Relaxed structures: CeNiAs

In CeNiAs, one As atom in 8 was replaced by Al, Si or Sb. All runs used one cell of 24 atoms, in which the atoms and the lattice relaxed.

CeNiAs (P-6m2), spin-polarized, relaxed in PBEsol (VASP):
{"group": "P-6m2", "cell": {"a": 4.06, "c": 3.877}, "sites": [["As", "1f", "2/3", "1/3", 0.5], ["Ce", "1a", 0, 0, 0], ["Ni", "1d", "1/3", "2/3", 0.5]]}

CeNiAs (P-6m2), spin-polarized, relaxed in LDA (our DFT code) (doubtful):
{"group": "P-6m2", "cell": {"a": 4.023, "c": 3.846}, "sites": [["As", "1f", "2/3", "1/3", 0.5], ["Ce", "1a", 0, 0, 0], ["Ni", "1d", "1/3", "2/3", 0.5]]}

CeNiAs (P-6m2), spin-polarized, relaxed in r2SCAN (our DFT code) (doubtful):
{"group": "P-6m2", "cell": {"a": 4.095, "c": 4.02}, "sites": [["As", "1f", "2/3", "1/3", 0.5], ["Ce", "1a", 0, 0, 0], ["Ni", "1d", "1/3", "2/3", 0.5]]}

Al substituting for As in CeNiAs (P-6m2), 1 in 8, spin-polarized, relaxed in PBEsol (VASP):
{"group": "P-6m2", "cell": {"a": 8.171, "c": 7.69}, "sites": [["Al", "1a", 0, 0, 0], ["As", "1b", 0, 0, 0.5], ["As", "3j", 0.5004, 0.0009, 0], ["As", "3k", 0.5008, 0.0016, 0.5], ["Ce", "2i", "2/3", "1/3", 0.2499], ["Ce", "6n", 0.169, 0.338, 0.249], ["Ni", "1c", "1/3", "2/3", 0], ["Ni", "1d", "1/3", "2/3", 0.5], ["Ni", "3j", 0.334, 0.167, 0], ["Ni", "3k", 0.333, 0.1665, 0.5]]}

Al substituting for As in CeNiAs (P-6m2), 1 in 8, spin-polarized, relaxed in LDA (our DFT code) (doubtful):
{"group": "P-6m2", "cell": {"a": 8.094, "c": 7.631}, "sites": [["Al", "1b", 0, 0, 0.5], ["As", "1a", 0, 0, 0], ["As", "3j", 0.5009, 0.0019, 0], ["As", "3k", 0.5005, 0.001, 0.5], ["Ce", "2i", "2/3", "1/3", 0.2502], ["Ce", "6n", 0.1692, 0.3383, 0.2509], ["Ni", "1c", "1/3", "2/3", 0], ["Ni", "1d", "1/3", "2/3", 0.5], ["Ni", "3j", 0.3329, 0.1664, 0], ["Ni", "3k", 0.334, 0.167, 0.5]]}

Si substituting for As in CeNiAs (P-6m2), 1 in 8, spin-polarized, relaxed in PBEsol (VASP):
{"group": "P-6m2", "cell": {"a": 8.117, "c": 7.742}, "sites": [["As", "1e", "2/3", "1/3", 0], ["As", "3j", 0.1669, 0.3338, 0], ["As", "3k", 0.1657, 0.3315, 0.5], ["Ce", "2g", 0, 0, 0.2492], ["Ce", "6n", 0.5007, 0.0014, 0.252], ["Ni", "1c", "1/3", "2/3", 0], ["Ni", "1d", "1/3", "2/3", 0.5], ["Ni", "3j", 0.333, 0.1665, 0], ["Ni", "3k", 0.3399, 0.17, 0.5], ["Si", "1f", "2/3", "1/3", 0.5]]}

Sb substituting for As in CeNiAs (P-6m2), 1 in 8, spin-polarized, relaxed in PBEsol (VASP):
{"group": "P-6m2", "cell": {"a": 8.18, "c": 7.802}, "sites": [["As", "1b", 0, 0, 0.5], ["As", "3j", 0.0027, 0.5014, 0], ["As", "3k", 0.5019, 0.0038, 0.5], ["Ce", "2i", "2/3", "1/3", 0.2476], ["Ce", "6n", 0.1709, 0.3418, 0.2548], ["Ni", "1c", "1/3", "2/3", 0], ["Ni", "1d", "1/3", "2/3", 0.5], ["Ni", "3j", 0.3476, 0.1738, 0], ["Ni", "3k", 0.3321, 0.166, 0.5], ["Sb", "1a", 0, 0, 0]]}

Sb substituting for As in CeNiAs (P-6m2), 1 in 8, spin-polarized, relaxed in LDA (our DFT code) (doubtful):
{"group": "P-6m2", "cell": {"a": 8.109, "c": 7.728}, "sites": [["As", "1c", "1/3", "2/3", 0], ["As", "3j", 0.3291, 0.1646, 0], ["As", "3k", 0.3361, 0.1681, 0.5], ["Ce", "2g", 0, 0, 0.2525], ["Ce", "6n", 0.5044, 0.0088, 0.2451], ["Ni", "1e", "2/3", "1/3", 0], ["Ni", "1f", "2/3", "1/3", 0.5], ["Ni", "3j", 0.1674, 0.3348, 0], ["Ni", "3k", 0.1594, 0.3189, 0.5], ["Sb", "1d", "1/3", "2/3", 0.5]]}
